Sr3Mn2O5 (Immm)

The starting structure is that of Sr3Fe2O5 (Immm), with Fe replaced by Mn.

Method
VASP relaxed the atoms and the lattice in PBE+U, with PBE PAW potentials (O, Mn_pv, Sr_sv), a 520 eV cutoff, Gaussian smearing of 0.05 eV, U = 3.9 eV on Mn d and 6×6×6 k-points along the computed cell's own vectors. r2SCAN was run once at that geometry, with no U, from the same starting spins. The spins are collinear and spin–orbit coupling is left out, so no moment has an orbital part. An atom's moment is the part within a sphere round it, so the atoms' moments needn't add up to the cell's. In a test, such moments on V to Ni lay typically 0.2 to 0.4 μB from measured ordered moments. In a test, a search of spin orders like the one below ended with antiparallel spins for three in four known antiferromagnets, and with parallel ones for seven in eight ferromagnets.

Computing times, on virtual CPUs of a shared server
Method | k-points | Work | Runs | Total CPU time
PBE+U (VASP) | 6×6×6 | 1 cell of 10 atoms, relaxed | 13 | 3.6 h
r2SCAN (VASP) | 6×6×6 | 1 cell of 10 atoms, fixed geometry | 1 | 24 min
A total includes any relaxation, mostly from another method's geometry, and further runs for band edges, spin states, other properties or references, whose cells and meshes can differ.

A machine-learned potential finds that the relaxed structure, once disturbed, distorts and gains about 6 meV per atom or more. In a metal, r2SCAN tends to overstate moments. The PBE+U formation energy is against the pure elements, each relaxed by the same method but with no U on Mn. It includes the fitted corrections of Wang et al. (2021) that the Materials Project uses: −0.687 eV for each O and −1.668 eV for each Mn. In a test on known compounds, such values lay typically 0.05 eV per atom from measured enthalpies, and over 0.18 in one case of ten. It doesn't show whether the crystal is stable against other compounds.

Structure
The crystal is orthorhombic, Immm (No. 71), with a = 3.521 Å, b = 4.073 Å, c = 21.410 Å. These and the sites are of the conventional cell, and the computed one has 10 atoms.

Element | Site | Position | Spin moment in PBE+U (μB) | Spin moment in r2SCAN (μB)
O | 4i | 0, 0, 0.1941 | 0.02 | 0.00
O | 4j | 0, 1/2, 0.0958 | 0.01 | 0.02
O | 2a | 0, 0, 0 | −0.02 | 0.01
Mn | 4i | 0, 0, 0.0970 | 4.29 | 3.76
Sr | 4i | 0, 0, 0.3111 | 0.00 | 0.00
Sr | 2c | 0, 0, 1/2 | 0.00 | −0.01

Results
Property | Method and value
Net spin moment of the 10-atom cell | PBE+U gives 9.00 μB, r2SCAN gives 7.73 μB
Formation energy | PBE+U gives −2.538 eV/atom
Volume | PBE+U gives 15.35 Å³ per atom

In PBE+U the state given has parallel spins, and no gap or one of under 0.1 eV. Its spins started with sizes of 5 μB on Mn. The crystal was first relaxed from a start with parallel spins, and two other patterns of signs were then tried at that geometry. The first state is the one given. The nearest other had antiparallel spins that cancel, and lay within 1 meV per atom of Mn of it, above or below. So small a difference leaves the true order open. The relaxation kept the symmetry of the atoms and their starting spins. Any distortions of under 0.02 Å were then averaged out. r2SCAN reached another spin state than PBE+U did.